Computed properties of Mg3Ta2O8 (R-3m)

This crystal was modelled from Mg3V2O8 (R-3m) by replacing V by Ta.

How was it computed?
Our DFT code relaxed the cell in r2SCAN, with our DFT code's soft PAW datasets, plane waves to 500 eV, Gaussian smearing of 0.02 eV. That geometry also served for the hybrid HSE06 (VASP). A copy was also relaxed with PBEsol (our DFT code).

Computing times, on virtual CPUs of a shared AMD EPYC server
Method | k-points | One run
r2SCAN (our DFT code) | 5×5×5 | 37 s on 1 CPU
PBEsol (our DFT code) | 5×5×5 | 21 s on 1 CPU
r2SCAN+rVV10 (our DFT code) | 5×5×5 | 14 s on 1 CPU
TASK (VASP) | 5×5×5 | not given
revM11 (VASP) | 3×3×3 | not given
HSE06 (VASP) | 3×3×3 | not given
HSE06+BSE (VASP) | 5×5×5 | not given
One run is the wall time to compute the 13-atom cell from scratch, at fixed geometry with those k-points, plus any analysis of its bands, orbitals and charges, which differs between methods. The time of a method with +BSE in its name includes its semilocal bands and screening, but not the run whose gap it borrows.

Where are the atoms?
Trigonal, R-3m (No. 166, hexagonal axes), with a = 6.087 Å, c = 14.534 Å
O 6c (0, 0, 0.2446), 18h (0.1706, 0.3412, 0.0892)
Mg 9d (0, 1/2, 1/2)
Ta 6c (0, 0, 0.3770)

Mg has 6 O at 2.09 to 2.10 Å; Ta has 4 O at 1.84 to 1.92 Å.

What is known of its stability?
At 0 K, r2SCAN finds no imaginary vibration at the zone centre.

What does the calculation predict?
Band gap (eV): r2SCAN gives 5.11, HSE06 gives 6.03, PBEsol gives 4.29
Formation energy (eV/atom): r2SCAN gives −2.993, PBEsol gives −2.786
Volume per atom (Å³): r2SCAN gives 11.96, PBEsol gives 11.96
Mean static permittivity: r2SCAN gives 7.8, PBEsol gives 8.1
Bulk modulus (GPa): PBEsol gives 118
Harmonic-mean electron mass (m_e): r2SCAN gives 0.467, PBEsol gives 0.442

In r2SCAN the gap is indirect; the valence edge is mainly O p. TASK in the program VASP disagrees on the harmonic-mean electron mass, giving 2.256 m_e. revM11 typically makes a semiconductor's gap 4.3 eV too wide. The hybrid revM11 in the program VASP disagrees on the band gap, giving 11.82 eV. Excitons were added by the Bethe-Salpeter equation (HSE06+BSE, in VASP), on r2SCAN bands moved rigidly to the gap of HSE06. In tests, such excitons' binding energies lay 10 to 90% above those of published calculations. The ions are held still. In a polar crystal their screening weakens the real binding, at times severalfold if it is well under 1 eV. The equation's k-mesh and limited bands can put its refractive index 5% off, or 10% near the absorption edge. HSE06's gap is often 1 to 3 eV too narrow in a wide-gap crystal, and about 1 eV in a thin film, which puts the excitons too low by as much, and an index up to 15% too high. In HSE06+BSE, the lowest direct exciton's binding energy is 1.43 eV, the lowest bright exciton's energy is 4.99 eV and the mean refractive index at 589 nm is 1.90. The binding energy counts from the smallest direct gap, and that exciton is dark or weak.